Relaxed structures: InGa2AsSb2

Shear strain was applied to InGa2AsSb2 between [0001] and [1-100]. The strain is the decrease of the right angle between them, in hundredths of a radian. Indices refer to the conventional cell of the ordered crystal (P3m1). Only the atoms relaxed in the strained cells.

InGa2AsSb2 (P3m1), +0.75% shear strain between [0001] and [1-100], relaxed in PBEsol (GPAW):
{"group": "Cm", "cell": {"a": 7.476, "b": 4.316, "c": 10.619, "beta": 90.43}, "sites": [["As", "2a", 0.0004, 0, 0.7383], ["Ga", "2a", 0.1667, 0.5, 0.6727], ["Ga", "2a", 0.3327, 0, 0.3395], ["In", "2a", 0.4997, 0.5, 0.9854], ["Sb", "2a", 0.1666, 0.5, 0.4225], ["Sb", "2a", 0.3339, 0, 0.0916]]}

InGa2AsSb2 (P3m1), +1.5% shear strain between [0001] and [1-100], relaxed in PBEsol (GPAW):
{"group": "Cm", "cell": {"a": 7.476, "b": 4.316, "c": 10.619, "beta": 90.86}, "sites": [["As", "2a", 0.0008, 0, 0.7383], ["Ga", "2a", 0.1668, 0.5, 0.6727], ["Ga", "2a", 0.3321, 0, 0.3395], ["In", "2a", 0.4994, 0.5, 0.9854], ["Sb", "2a", 0.1666, 0.5, 0.4225], ["Sb", "2a", 0.3344, 0, 0.0916]]}

InGa2AsSb2 (P3m1), +2.25% shear strain between [0001] and [1-100], relaxed in PBEsol (GPAW):
{"group": "Cm", "cell": {"a": 7.476, "b": 4.316, "c": 10.619, "beta": 91.29}, "sites": [["As", "2a", 0.0011, 0, 0.7383], ["Ga", "2a", 0.1668, 0.5, 0.6727], ["Ga", "2a", 0.3315, 0, 0.3395], ["In", "2a", 0.4992, 0.5, 0.9854], ["Sb", "2a", 0.1665, 0.5, 0.4225], ["Sb", "2a", 0.3349, 0, 0.0916]]}
